Relaxed structures: Ba4Bi3

In Ba4Bi3, every Bi atom was replaced by As or Sb. Each began in the structure of Ba4Bi3, and the atoms and the lattice relaxed within its symmetry.

Ba4As3 (I-43d), relaxed in r2SCAN (VASP):
{"group": "I-43d", "cell": {"a": 9.979}, "sites": [["As", "12a", 0, 0.25, 0.375], ["Ba", "16c", 0.0701, 0.0701, 0.0701]]}

Ba4Sb3 (I-43d), held on the lattice of Ba4Bi3, relaxed in r2SCAN (VASP):
{"group": "I-43d", "cell": {"a": 10.669}, "sites": [["Ba", "16c", 0.0712, 0.0712, 0.0712], ["Sb", "12a", 0, 0.25, 0.375]]}

Ba4Sb3 (I-43d), held on the lattice of Ba4Bi3, relaxed in PBEsol (VASP):
{"group": "I-43d", "cell": {"a": 10.483}, "sites": [["Ba", "16c", 0.0721, 0.0721, 0.0721], ["Sb", "12a", 0, 0.25, 0.375]]}
